Relaxed structures: ZrNb3C4

In ZrNb3C4, every Nb atom was replaced by Ti, V or Hf. Each began in the structure of ZrNb3C4, and the atoms and the lattice relaxed within its symmetry.

ZrNb3C4 (Pmmm), relaxed in PBEsol (our DFT code):
{"group": "Pmmm", "cell": {"a": 3.176, "b": 4.505, "c": 6.371}, "sites": [["C", "1b", 0.5, 0, 0], ["C", "1d", 0.5, 0, 0.5], ["C", "2r", 0, 0.5, 0.243], ["Nb", "1f", 0.5, 0.5, 0], ["Nb", "2q", 0, 0, 0.2462], ["Zr", "1h", 0.5, 0.5, 0.5]]}

ZrNb3C4 (Pmmm), relaxed in AM05 (VASP):
{"group": "Pmmm", "cell": {"a": 3.17, "b": 4.497, "c": 6.359}, "sites": [["C", "1b", 0.5, 0, 0], ["C", "1d", 0.5, 0, 0.5], ["C", "2r", 0, 0.5, 0.2428], ["Nb", "1f", 0.5, 0.5, 0], ["Nb", "2q", 0, 0, 0.2461], ["Zr", "1h", 0.5, 0.5, 0.5]]}

ZrNb3C4 (Pmmm), relaxed in OFR2 (VASP):
{"group": "Pmmm", "cell": {"a": 3.191, "b": 4.526, "c": 6.401}, "sites": [["C", "1b", 0.5, 0, 0], ["C", "1d", 0.5, 0, 0.5], ["C", "2r", 0, 0.5, 0.2431], ["Nb", "1f", 0.5, 0.5, 0], ["Nb", "2q", 0, 0, 0.2457], ["Zr", "1h", 0.5, 0.5, 0.5]]}

ZrNb3C4 (Pmmm), relaxed in HSEsol (our DFT code):
{"group": "Pmmm", "cell": {"a": 3.166, "b": 4.487, "c": 6.354}, "sites": [["C", "1b", 0.5, 0, 0], ["C", "1d", 0.5, 0, 0.5], ["C", "2r", 0, 0.5, 0.243], ["Nb", "1f", 0.5, 0.5, 0], ["Nb", "2q", 0, 0, 0.2437], ["Zr", "1h", 0.5, 0.5, 0.5]]}

ZrNb3C4 (Pmmm), relaxed in HSE06 (our DFT code):
{"group": "Pmmm", "cell": {"a": 3.181, "b": 4.509, "c": 6.385}, "sites": [["C", "1b", 0.5, 0, 0], ["C", "1d", 0.5, 0, 0.5], ["C", "2r", 0, 0.5, 0.2431], ["Nb", "1f", 0.5, 0.5, 0], ["Nb", "2q", 0, 0, 0.2431], ["Zr", "1h", 0.5, 0.5, 0.5]]}

ZrTi3C4 (Pmmm), relaxed in PBEsol (our DFT code):
{"group": "Pmmm", "cell": {"a": 3.109, "b": 4.407, "c": 6.219}, "sites": [["C", "1b", 0.5, 0, 0], ["C", "1d", 0.5, 0, 0.5], ["C", "2r", 0, 0.5, 0.2369], ["Ti", "1f", 0.5, 0.5, 0], ["Ti", "2q", 0, 0, 0.2442], ["Zr", "1h", 0.5, 0.5, 0.5]]}

ZrTi3C4 (Pmmm), relaxed in r2SCAN (our DFT code):
{"group": "Pmmm", "cell": {"a": 3.135, "b": 4.444, "c": 6.271}, "sites": [["C", "1b", 0.5, 0, 0], ["C", "1d", 0.5, 0, 0.5], ["C", "2r", 0, 0.5, 0.2371], ["Ti", "1f", 0.5, 0.5, 0], ["Ti", "2q", 0, 0, 0.244], ["Zr", "1h", 0.5, 0.5, 0.5]]}

ZrTi3C4 (Pmmm), relaxed in OFR2 (VASP):
{"group": "Pmmm", "cell": {"a": 3.127, "b": 4.433, "c": 6.254}, "sites": [["C", "1b", 0.5, 0, 0], ["C", "1d", 0.5, 0, 0.5], ["C", "2r", 0, 0.5, 0.2371], ["Ti", "1f", 0.5, 0.5, 0], ["Ti", "2q", 0, 0, 0.2442], ["Zr", "1h", 0.5, 0.5, 0.5]]}

ZrTi3C4 (Pmmm), relaxed in HSEsol (our DFT code):
{"group": "Pmmm", "cell": {"a": 3.101, "b": 4.393, "c": 6.204}, "sites": [["C", "1b", 0.5, 0, 0], ["C", "1d", 0.5, 0, 0.5], ["C", "2r", 0, 0.5, 0.2366], ["Ti", "1f", 0.5, 0.5, 0], ["Ti", "2q", 0, 0, 0.2441], ["Zr", "1h", 0.5, 0.5, 0.5]]}

ZrTi3C4 (Pmmm), relaxed in HSE06 (our DFT code):
{"group": "Pmmm", "cell": {"a": 3.119, "b": 4.419, "c": 6.24}, "sites": [["C", "1b", 0.5, 0, 0], ["C", "1d", 0.5, 0, 0.5], ["C", "2r", 0, 0.5, 0.2368], ["Ti", "1f", 0.5, 0.5, 0], ["Ti", "2q", 0, 0, 0.2441], ["Zr", "1h", 0.5, 0.5, 0.5]]}

ZrV3C4 (Pmmm), relaxed in r2SCAN (our DFT code):
{"group": "Pmmm", "cell": {"a": 3.027, "b": 4.307, "c": 6.118}, "sites": [["C", "1b", 0.5, 0, 0], ["C", "1d", 0.5, 0, 0.5], ["C", "2r", 0, 0.5, 0.2296], ["V", "1f", 0.5, 0.5, 0], ["V", "2q", 0, 0, 0.2338], ["Zr", "1h", 0.5, 0.5, 0.5]]}

ZrV3C4 (Pmmm), relaxed in OFR2 (VASP):
{"group": "Pmmm", "cell": {"a": 3.024, "b": 4.3, "c": 6.108}, "sites": [["C", "1b", 0.5, 0, 0], ["C", "1d", 0.5, 0, 0.5], ["C", "2r", 0, 0.5, 0.2297], ["V", "1f", 0.5, 0.5, 0], ["V", "2q", 0, 0, 0.2344], ["Zr", "1h", 0.5, 0.5, 0.5]]}

ZrV3C4 (Pmmm), relaxed in HSEsol (our DFT code):
{"group": "Pmmm", "cell": {"a": 2.987, "b": 4.239, "c": 6.043}, "sites": [["C", "1b", 0.5, 0, 0], ["C", "1d", 0.5, 0, 0.5], ["C", "2r", 0, 0.5, 0.2288], ["V", "1f", 0.5, 0.5, 0], ["V", "2q", 0, 0, 0.2338], ["Zr", "1h", 0.5, 0.5, 0.5]]}

ZrV3C4 (Pmmm), relaxed in HSE06 (our DFT code):
{"group": "Pmmm", "cell": {"a": 3.005, "b": 4.265, "c": 6.076}, "sites": [["C", "1b", 0.5, 0, 0], ["C", "1d", 0.5, 0, 0.5], ["C", "2r", 0, 0.5, 0.2289], ["V", "1f", 0.5, 0.5, 0], ["V", "2q", 0, 0, 0.2336], ["Zr", "1h", 0.5, 0.5, 0.5]]}

ZrHf3C4 (Pmmm), relaxed in PBEsol (our DFT code):
{"group": "Pmmm", "cell": {"a": 3.269, "b": 4.623, "c": 6.537}, "sites": [["C", "1b", 0.5, 0, 0], ["C", "1d", 0.5, 0, 0.5], ["C", "2r", 0, 0.5, 0.2474], ["Hf", "1f", 0.5, 0.5, 0], ["Hf", "2q", 0, 0, 0.2494], ["Zr", "1h", 0.5, 0.5, 0.5]]}

ZrHf3C4 (Pmmm), relaxed in AM05 (VASP):
{"group": "Pmmm", "cell": {"a": 3.263, "b": 4.615, "c": 6.527}, "sites": [["C", "1b", 0.5, 0, 0], ["C", "1d", 0.5, 0, 0.5], ["C", "2r", 0, 0.5, 0.2472], ["Hf", "1f", 0.5, 0.5, 0], ["Hf", "2q", 0, 0, 0.2492], ["Zr", "1h", 0.5, 0.5, 0.5]]}

ZrHf3C4 (Pmmm), relaxed in OFR2 (VASP):
{"group": "Pmmm", "cell": {"a": 3.28, "b": 4.639, "c": 6.56}, "sites": [["C", "1b", 0.5, 0, 0], ["C", "1d", 0.5, 0, 0.5], ["C", "2r", 0, 0.5, 0.247], ["Hf", "1f", 0.5, 0.5, 0], ["Hf", "2q", 0, 0, 0.2492], ["Zr", "1h", 0.5, 0.5, 0.5]]}

ZrHf3C4 (Pmmm), relaxed in HSEsol (our DFT code):
{"group": "Pmmm", "cell": {"a": 3.271, "b": 4.623, "c": 6.543}, "sites": [["C", "1b", 0.5, 0, 0], ["C", "1d", 0.5, 0, 0.5], ["C", "2r", 0, 0.5, 0.248], ["Hf", "1f", 0.5, 0.5, 0], ["Hf", "2q", 0, 0, 0.2494], ["Zr", "1h", 0.5, 0.5, 0.5]]}

ZrHf3C4 (Pmmm), relaxed in HSE06 (our DFT code):
{"group": "Pmmm", "cell": {"a": 3.291, "b": 4.652, "c": 6.583}, "sites": [["C", "1b", 0.5, 0, 0], ["C", "1d", 0.5, 0, 0.5], ["C", "2r", 0, 0.5, 0.2481], ["Hf", "1f", 0.5, 0.5, 0], ["Hf", "2q", 0, 0, 0.2495], ["Zr", "1h", 0.5, 0.5, 0.5]]}

ZrHf3C4 (Pmmm), held on the lattice of ZrNb3C4, relaxed in PBEsol (our DFT code):
{"group": "Pmmm", "cell": {"a": 3.176, "b": 4.505, "c": 6.371}, "sites": [["C", "1b", 0.5, 0, 0], ["C", "1d", 0.5, 0, 0.5], ["C", "2r", 0, 0.5, 0.2475], ["Hf", "1f", 0.5, 0.5, 0], ["Hf", "2q", 0, 0, 0.2494], ["Zr", "1h", 0.5, 0.5, 0.5]]}

ZrHf3C4 (Pmmm), held on the lattice of ZrNb3C4, relaxed in r2SCAN (our DFT code):
{"group": "Pmmm", "cell": {"a": 3.2, "b": 4.54, "c": 6.419}, "sites": [["C", "1b", 0.5, 0, 0], ["C", "1d", 0.5, 0, 0.5], ["C", "2r", 0, 0.5, 0.2472], ["Hf", "1f", 0.5, 0.5, 0], ["Hf", "2q", 0, 0, 0.2493], ["Zr", "1h", 0.5, 0.5, 0.5]]}

ZrHf3C4 (Pmmm), held on the lattice of ZrNb3C4, relaxed in OFR2 (VASP):
{"group": "Pmmm", "cell": {"a": 3.191, "b": 4.526, "c": 6.401}, "sites": [["C", "1b", 0.5, 0, 0], ["C", "1d", 0.5, 0, 0.5], ["C", "2r", 0, 0.5, 0.2472], ["Hf", "1f", 0.5, 0.5, 0], ["Hf", "2q", 0, 0, 0.2493], ["Zr", "1h", 0.5, 0.5, 0.5]]}

ZrHf3C4 (Pmmm), held on the lattice of ZrNb3C4, relaxed in HSEsol (our DFT code):
{"group": "Pmmm", "cell": {"a": 3.166, "b": 4.486, "c": 6.354}, "sites": [["C", "1b", 0.5, 0, 0], ["C", "1d", 0.5, 0, 0.5], ["C", "2r", 0, 0.5, 0.248], ["Hf", "1f", 0.5, 0.5, 0], ["Hf", "2q", 0, 0, 0.2494], ["Zr", "1h", 0.5, 0.5, 0.5]]}

ZrHf3C4 (Pmmm), held on the lattice of ZrNb3C4, relaxed in HSE06 (our DFT code):
{"group": "Pmmm", "cell": {"a": 3.182, "b": 4.509, "c": 6.386}, "sites": [["C", "1b", 0.5, 0, 0], ["C", "1d", 0.5, 0, 0.5], ["C", "2r", 0, 0.5, 0.2481], ["Hf", "1f", 0.5, 0.5, 0], ["Hf", "2q", 0, 0, 0.2495], ["Zr", "1h", 0.5, 0.5, 0.5]]}
